Computed properties of SnGe8Si3 (P3m1)

The starting structure is that of Ge (P6_3/mmc), with 1/4 of the Ge replaced by Si and 1/12 of the Ge replaced by Sn in one ordered arrangement.

How was it computed?
The geometry is from PBEsol (VASP, 520 eV cutoff) under symmetry constraints. Values from the machine-learned potential PET-MAD-S 1.6 follow a separate relaxation.

Computing times, on virtual CPUs of a shared AMD EPYC server
Method | k-points | One run
PBEsol (VASP) | 8×8×2 | not given
mBEEF (VASP) | 8×8×2 | not given
r2SCAN (GPAW) | 8×8×2 | 11 min on 8 CPUs
HSE06 (VASP) | 8×8×2 | not given
PET-MAD-S 1.6 | n/a | under 1 s on 1 CPU
One run is the wall time to compute the 12-atom cell from scratch, at fixed geometry with those k-points, plus any analysis of its bands, orbitals and charges, which differs between methods. HSE06 (VASP) takes its exact exchange from every second k-point along each axis.

What does the calculation predict?
Property | PBEsol | PET-MAD-S 1.6
Formation energy (eV/atom) | 0.057 | 0.059
Volume per atom (Å³) | 22.92 | 23.15
Bulk modulus (GPa) | n/a | 65

It has no band gap in PBEsol.

What is known of its stability?
At 0 K, PET-MAD-S 1.6 finds no imaginary vibration in a supercell of 48 atoms. In PBEsol it is unstable against its elements.

Where are the atoms?
The crystal is trigonal (P3m1). Its primitive cell in fractional coordinates:
a, b, c = 4.003, 4.003, 19.826 Å; α, β, γ = 90°, 90°, 120°
Si 0.6667 0.3333 0.1369
Si 0.3333 0.6667 0.5252
Si 0.6667 0.3333 0.6861
Ge 0.6667 0.3333 0.0159
Ge 0.3333 0.6667 0.3206
Ge 0.6667 0.3333 0.362
Ge 0.6667 0.3333 0.4868
Ge 0.3333 0.6667 0.6473
Ge 0.3333 0.6667 0.8497
Ge 0.6667 0.3333 0.8079
Ge 0.3333 0.6667 0.9739
Sn 0.3333 0.6667 0.1876